Relaxed structures: InGaBP3

Biaxial strain was applied to InGaBP3 in the (0001) plane. Positive strain is tensile. Indices refer to the conventional cell of the ordered crystal (P3m1). The atoms and the rest of the lattice relaxed, so that the only stress is the imposed one.

InGaBP3 (P3m1), relaxed in HSE06 (VASP):
{"group": "P3m1", "cell": {"a": 3.742, "c": 9.387}, "sites": [["B", "1b", "1/3", "2/3", 0.3333], ["Ga", "1c", "2/3", "1/3", 0.6476], ["In", "1a", 0, 0, 0.0065], ["P", "1a", 0, 0, 0.7391], ["P", "1b", "1/3", "2/3", 0.1264], ["P", "1c", "2/3", "1/3", 0.397]]}

InGaBP3 (P3m1), relaxed in r2SCAN (VASP):
{"group": "P3m1", "cell": {"a": 3.75, "c": 9.387}, "sites": [["B", "1b", "1/3", "2/3", 0.3332], ["Ga", "1c", "2/3", "1/3", 0.648], ["In", "1a", 0, 0, 0.0061], ["P", "1a", 0, 0, 0.7384], ["P", "1b", "1/3", "2/3", 0.1263], ["P", "1c", "2/3", "1/3", 0.398]]}

InGaBP3 (P3m1), -1% biaxial strain in the (0001) plane, relaxed in HSE06 (VASP):
{"group": "P3m1", "cell": {"a": 3.705, "c": 9.426}, "sites": [["B", "1b", "1/3", "2/3", 0.3337], ["Ga", "1c", "2/3", "1/3", 0.6465], ["In", "1a", 0, 0, 0.0055], ["P", "1a", 0, 0, 0.7396], ["P", "1b", "1/3", "2/3", 0.1276], ["P", "1c", "2/3", "1/3", 0.3971]]}

InGaBP3 (P3m1), -1% biaxial strain in the (0001) plane, relaxed in PBEsol (Quantum ESPRESSO):
{"group": "P3m1", "cell": {"a": 3.686, "c": 9.41}, "sites": [["B", "1b", "1/3", "2/3", 0.3345], ["Ga", "1c", "2/3", "1/3", 0.646], ["In", "1a", 0, 0, 0.0044], ["P", "1a", 0, 0, 0.7394], ["P", "1b", "1/3", "2/3", 0.1285], ["P", "1c", "2/3", "1/3", 0.397]]}

InGaBP3 (P3m1), -1% biaxial strain in the (0001) plane, relaxed in r2SCAN (VASP):
{"group": "P3m1", "cell": {"a": 3.712, "c": 9.425}, "sites": [["B", "1b", "1/3", "2/3", 0.3335], ["Ga", "1c", "2/3", "1/3", 0.6469], ["In", "1a", 0, 0, 0.0051], ["P", "1a", 0, 0, 0.7389], ["P", "1b", "1/3", "2/3", 0.1275], ["P", "1c", "2/3", "1/3", 0.3981]]}

InGaBP3 (P3m1), -0.5% biaxial strain in the (0001) plane, relaxed in HSE06 (VASP):
{"group": "P3m1", "cell": {"a": 3.724, "c": 9.406}, "sites": [["B", "1b", "1/3", "2/3", 0.3335], ["Ga", "1c", "2/3", "1/3", 0.6471], ["In", "1a", 0, 0, 0.006], ["P", "1a", 0, 0, 0.7393], ["P", "1b", "1/3", "2/3", 0.127], ["P", "1c", "2/3", "1/3", 0.3971]]}

InGaBP3 (P3m1), -0.5% biaxial strain in the (0001) plane, relaxed in PBEsol (Quantum ESPRESSO):
{"group": "P3m1", "cell": {"a": 3.705, "c": 9.389}, "sites": [["B", "1b", "1/3", "2/3", 0.3344], ["Ga", "1c", "2/3", "1/3", 0.6466], ["In", "1a", 0, 0, 0.005], ["P", "1a", 0, 0, 0.7391], ["P", "1b", "1/3", "2/3", 0.1279], ["P", "1c", "2/3", "1/3", 0.397]]}

InGaBP3 (P3m1), -0.5% biaxial strain in the (0001) plane, relaxed in r2SCAN (VASP):
{"group": "P3m1", "cell": {"a": 3.731, "c": 9.408}, "sites": [["B", "1b", "1/3", "2/3", 0.3333], ["Ga", "1c", "2/3", "1/3", 0.6475], ["In", "1a", 0, 0, 0.0056], ["P", "1a", 0, 0, 0.7387], ["P", "1b", "1/3", "2/3", 0.1269], ["P", "1c", "2/3", "1/3", 0.398]]}

InGaBP3 (P3m1), +0.5% biaxial strain in the (0001) plane, relaxed in HSE06 (VASP):
{"group": "P3m1", "cell": {"a": 3.761, "c": 9.367}, "sites": [["B", "1b", "1/3", "2/3", 0.3332], ["Ga", "1c", "2/3", "1/3", 0.6482], ["In", "1a", 0, 0, 0.007], ["P", "1a", 0, 0, 0.7388], ["P", "1b", "1/3", "2/3", 0.1259], ["P", "1c", "2/3", "1/3", 0.397]]}

InGaBP3 (P3m1), +0.5% biaxial strain in the (0001) plane, relaxed in PBEsol (Quantum ESPRESSO):
{"group": "P3m1", "cell": {"a": 3.742, "c": 9.347}, "sites": [["B", "1b", "1/3", "2/3", 0.3341], ["Ga", "1c", "2/3", "1/3", 0.6477], ["In", "1a", 0, 0, 0.006], ["P", "1a", 0, 0, 0.7386], ["P", "1b", "1/3", "2/3", 0.1268], ["P", "1c", "2/3", "1/3", 0.3968]]}

InGaBP3 (P3m1), +0.5% biaxial strain in the (0001) plane, relaxed in r2SCAN (VASP):
{"group": "P3m1", "cell": {"a": 3.768, "c": 9.369}, "sites": [["B", "1b", "1/3", "2/3", 0.333], ["Ga", "1c", "2/3", "1/3", 0.6485], ["In", "1a", 0, 0, 0.0067], ["P", "1a", 0, 0, 0.7382], ["P", "1b", "1/3", "2/3", 0.1258], ["P", "1c", "2/3", "1/3", 0.398]]}

InGaBP3 (P3m1), +1% biaxial strain in the (0001) plane, relaxed in HSE06 (VASP):
{"group": "P3m1", "cell": {"a": 3.78, "c": 9.347}, "sites": [["B", "1b", "1/3", "2/3", 0.333], ["Ga", "1c", "2/3", "1/3", 0.6487], ["In", "1a", 0, 0, 0.0075], ["P", "1a", 0, 0, 0.7385], ["P", "1b", "1/3", "2/3", 0.1253], ["P", "1c", "2/3", "1/3", 0.397]]}

InGaBP3 (P3m1), +1% biaxial strain in the (0001) plane, relaxed in PBEsol (Quantum ESPRESSO):
{"group": "P3m1", "cell": {"a": 3.761, "c": 9.327}, "sites": [["B", "1b", "1/3", "2/3", 0.3339], ["Ga", "1c", "2/3", "1/3", 0.6483], ["In", "1a", 0, 0, 0.0066], ["P", "1a", 0, 0, 0.7383], ["P", "1b", "1/3", "2/3", 0.1262], ["P", "1c", "2/3", "1/3", 0.3968]]}

InGaBP3 (P3m1), +1% biaxial strain in the (0001) plane, relaxed in r2SCAN (VASP):
{"group": "P3m1", "cell": {"a": 3.787, "c": 9.348}, "sites": [["B", "1b", "1/3", "2/3", 0.3328], ["Ga", "1c", "2/3", "1/3", 0.649], ["In", "1a", 0, 0, 0.0072], ["P", "1a", 0, 0, 0.7379], ["P", "1b", "1/3", "2/3", 0.1252], ["P", "1c", "2/3", "1/3", 0.3979]]}

InGaBP3 (P3m1), +1% biaxial strain in the (0001) plane, other dimensions held, relaxed in HSE06 (VASP):
{"group": "P3m1", "cell": {"a": 3.78, "c": 9.387}, "sites": [["B", "1b", "1/3", "2/3", 0.3327], ["Ga", "1c", "2/3", "1/3", 0.6485], ["In", "1a", 0, 0, 0.0075], ["P", "1a", 0, 0, 0.7388], ["P", "1b", "1/3", "2/3", 0.1255], ["P", "1c", "2/3", "1/3", 0.397]]}

InGaBP3 (P3m1), +1% biaxial strain in the (0001) plane, other dimensions held, relaxed in PBEsol (Quantum ESPRESSO):
{"group": "P3m1", "cell": {"a": 3.761, "c": 9.368}, "sites": [["B", "1b", "1/3", "2/3", 0.3336], ["Ga", "1c", "2/3", "1/3", 0.6481], ["In", "1a", 0, 0, 0.0065], ["P", "1a", 0, 0, 0.7385], ["P", "1b", "1/3", "2/3", 0.1264], ["P", "1c", "2/3", "1/3", 0.3969]]}

InGaBP3 (P3m1), +1% biaxial strain in the (0001) plane, other dimensions held, relaxed in r2SCAN (VASP):
{"group": "P3m1", "cell": {"a": 3.787, "c": 9.389}, "sites": [["B", "1b", "1/3", "2/3", 0.3325], ["Ga", "1c", "2/3", "1/3", 0.6488], ["In", "1a", 0, 0, 0.0071], ["P", "1a", 0, 0, 0.7381], ["P", "1b", "1/3", "2/3", 0.1254], ["P", "1c", "2/3", "1/3", 0.398]]}
